Relaxed structures: Sr2Au3Zn4Al

In Sr2Au3Zn4Al, one Zn atom in 12 (site 2 of 3) was replaced by Li or Ga. All runs used one cell of 30 atoms, in which the atoms and the lattice relaxed.

Sr2Au3Zn4Al (C222), relaxed in N12 (VASP) (doubtful: the k-mesh, or the interpolation on it, may be too coarse):
{"group": "C222", "cell": {"a": 5.992, "b": 6.015, "c": 11.433}, "sites": [["Al", "2b", 0, 0.5, 0], ["Au", "2a", 0, 0, 0], ["Au", "4k", 0.25, 0.25, 0.3615], ["Sr", "4k", 0.25, 0.25, 0.7526], ["Zn", "2c", 0, 0.5, 0.5], ["Zn", "2d", 0, 0, 0.5], ["Zn", "4k", 0.25, 0.25, 0.1348]]}

Li substituting for Zn (site 2 of 3) in Sr2Au3Zn4Al (C222), 1 in 12, relaxed in r2SCAN (our DFT code):
{"group": "C222", "cell": {"a": 6.084, "b": 18.29, "c": 11.278}, "sites": [["Al", "2b", 0, 0.5, 0], ["Al", "4g", 0, 0.1731, 0], ["Au", "2a", 0, 0, 0], ["Au", "4g", 0, 0.3284, 0], ["Au", "4k", 0.25, 0.25, 0.3733], ["Au", "8l", 0.2464, 0.4174, 0.6397], ["Li", "2d", 0, 0, 0.5], ["Sr", "4k", 0.25, 0.25, 0.7448], ["Sr", "8l", 0.2485, 0.0829, 0.2453], ["Zn", "2c", 0, 0.5, 0.5], ["Zn", "4h", 0, 0.1612, 0.5], ["Zn", "4h", 0, 0.3374, 0.5], ["Zn", "4k", 0.25, 0.25, 0.1418], ["Zn", "8l", 0.2498, 0.4145, 0.8721]]}

Li substituting for Zn (site 2 of 3) in Sr2Au3Zn4Al (C222), 1 in 12, relaxed in PBEsol (our DFT code):
{"group": "C222", "cell": {"a": 5.984, "b": 17.98, "c": 11.356}, "sites": [["Al", "2b", 0, 0.5, 0], ["Al", "4g", 0, 0.1701, 0], ["Au", "2a", 0, 0, 0], ["Au", "4g", 0, 0.3307, 0], ["Au", "4k", 0.25, 0.25, 0.3679], ["Au", "8l", 0.2468, 0.4168, 0.6391], ["Li", "2d", 0, 0, 0.5], ["Sr", "4k", 0.25, 0.25, 0.7467], ["Sr", "8l", 0.2489, 0.083, 0.248], ["Zn", "2c", 0, 0.5, 0.5], ["Zn", "4h", 0, 0.1632, 0.5], ["Zn", "4h", 0, 0.3356, 0.5], ["Zn", "4k", 0.25, 0.25, 0.1399], ["Zn", "8l", 0.2497, 0.0844, 0.8673]]}

Li substituting for Zn (site 2 of 3) in Sr2Au3Zn4Al (C222), 1 in 12, relaxed in N12 (VASP):
{"group": "C222", "cell": {"a": 5.995, "b": 18.039, "c": 11.456}, "sites": [["Al", "2b", 0, 0.5, 0], ["Al", "4g", 0, 0.1708, 0], ["Au", "2a", 0, 0, 0], ["Au", "4g", 0, 0.3299, 0], ["Au", "4k", 0.25, 0.25, 0.3663], ["Au", "8l", 0.249, 0.4174, 0.6408], ["Li", "2d", 0, 0, 0.5], ["Sr", "4k", 0.25, 0.25, 0.7489], ["Sr", "8l", 0.2495, 0.4168, 0.2437], ["Zn", "2c", 0, 0.5, 0.5], ["Zn", "4h", 0, 0.1636, 0.5], ["Zn", "4h", 0, 0.3362, 0.5], ["Zn", "4k", 0.25, 0.25, 0.1403], ["Zn", "8l", 0.2496, 0.0849, 0.8681]]}

Li substituting for Zn (site 2 of 3) in Sr2Au3Zn4Al (C222), 1 in 12, relaxed in HSE06 (our DFT code):
{"group": "C222", "cell": {"a": 6.104, "b": 18.439, "c": 11.452}, "sites": [["Al", "2b", 0, 0.5, 0], ["Al", "4g", 0, 0.1761, 0], ["Au", "2a", 0, 0, 0], ["Au", "4g", 0, 0.3265, 0], ["Au", "4k", 0.25, 0.25, 0.3748], ["Au", "8l", 0.247, 0.4182, 0.6421], ["Li", "2d", 0, 0, 0.5], ["Sr", "4k", 0.25, 0.25, 0.7433], ["Sr", "8l", 0.2489, 0.0827, 0.2427], ["Zn", "2c", 0, 0.5, 0.5], ["Zn", "4h", 0, 0.1599, 0.5], ["Zn", "4h", 0, 0.3391, 0.5], ["Zn", "4k", 0.25, 0.25, 0.146], ["Zn", "8l", 0.2495, 0.4135, 0.873]]}

Ga substituting for Zn (site 2 of 3) in Sr2Au3Zn4Al (C222), 1 in 12, relaxed in r2SCAN (our DFT code) (doubtful: two programs disagree under PBEsol):
{"group": "C222", "cell": {"a": 6.071, "b": 18.573, "c": 11.13}, "sites": [["Al", "2b", 0, 0.5, 0], ["Al", "4g", 0, 0.1503, 0], ["Au", "2a", 0, 0, 0], ["Au", "4g", 0, 0.348, 0], ["Au", "4k", 0.25, 0.25, 0.3462], ["Au", "8l", 0.248, 0.088, 0.6228], ["Ga", "2d", 0, 0, 0.5], ["Sr", "4k", 0.25, 0.25, 0.7666], ["Sr", "8l", 0.2478, 0.4151, 0.2587], ["Zn", "2c", 0, 0.5, 0.5], ["Zn", "4h", 0, 0.1776, 0.5], ["Zn", "4h", 0, 0.3243, 0.5], ["Zn", "4k", 0.25, 0.25, 0.1066], ["Zn", "8l", 0.2471, 0.0774, 0.8544]]}

Ga substituting for Zn (site 2 of 3) in Sr2Au3Zn4Al (C222), 1 in 12, relaxed in PBEsol (our DFT code) (doubtful: two programs disagree under PBEsol):
{"group": "C222", "cell": {"a": 6.023, "b": 17.974, "c": 11.292}, "sites": [["Al", "2b", 0, 0.5, 0], ["Al", "4g", 0, 0.1625, 0], ["Au", "2a", 0, 0, 0], ["Au", "4g", 0, 0.3365, 0], ["Au", "4k", 0.25, 0.25, 0.3597], ["Au", "8l", 0.2486, 0.0842, 0.6329], ["Ga", "2d", 0, 0, 0.5], ["Sr", "4k", 0.25, 0.25, 0.7527], ["Sr", "8l", 0.2496, 0.4164, 0.2526], ["Zn", "2c", 0, 0.5, 0.5], ["Zn", "4h", 0, 0.17, 0.5], ["Zn", "4h", 0, 0.3314, 0.5], ["Zn", "4k", 0.25, 0.25, 0.1301], ["Zn", "8l", 0.2499, 0.4179, 0.8616]]}

Ga substituting for Zn (site 2 of 3) in Sr2Au3Zn4Al (C222), 1 in 12, relaxed in N12 (VASP):
{"group": "C222", "cell": {"a": 5.996, "b": 18.486, "c": 11.179}, "sites": [["Al", "2b", 0, 0.5, 0], ["Al", "4g", 0, 0.1492, 0], ["Au", "2a", 0, 0, 0], ["Au", "4g", 0, 0.3503, 0], ["Au", "4k", 0.25, 0.25, 0.3407], ["Au", "8l", 0.2479, 0.0886, 0.6241], ["Ga", "2d", 0, 0, 0.5], ["Sr", "4k", 0.25, 0.25, 0.7711], ["Sr", "8l", 0.2485, 0.4149, 0.2582], ["Zn", "2c", 0, 0.5, 0.5], ["Zn", "4h", 0, 0.1785, 0.5], ["Zn", "4h", 0, 0.3235, 0.5], ["Zn", "4k", 0.25, 0.25, 0.1035], ["Zn", "8l", 0.2465, 0.0761, 0.8517]]}

Ga substituting for Zn (site 2 of 3) in Sr2Au3Zn4Al (C222), 1 in 12, relaxed in HSE06 (our DFT code):
{"group": "C222", "cell": {"a": 6.08, "b": 18.828, "c": 11.235}, "sites": [["Al", "2b", 0, 0.5, 0], ["Al", "4g", 0, 0.1467, 0], ["Au", "2a", 0, 0, 0], ["Au", "4g", 0, 0.3512, 0], ["Au", "4k", 0.25, 0.25, 0.3417], ["Au", "8l", 0.2467, 0.0884, 0.6212], ["Ga", "2d", 0, 0, 0.5], ["Sr", "4k", 0.25, 0.25, 0.7706], ["Sr", "8l", 0.2471, 0.4145, 0.2595], ["Zn", "2c", 0, 0.5, 0.5], ["Zn", "4h", 0, 0.1788, 0.5], ["Zn", "4h", 0, 0.3236, 0.5], ["Zn", "4k", 0.25, 0.25, 0.1007], ["Zn", "8l", 0.2464, 0.0759, 0.8511]]}
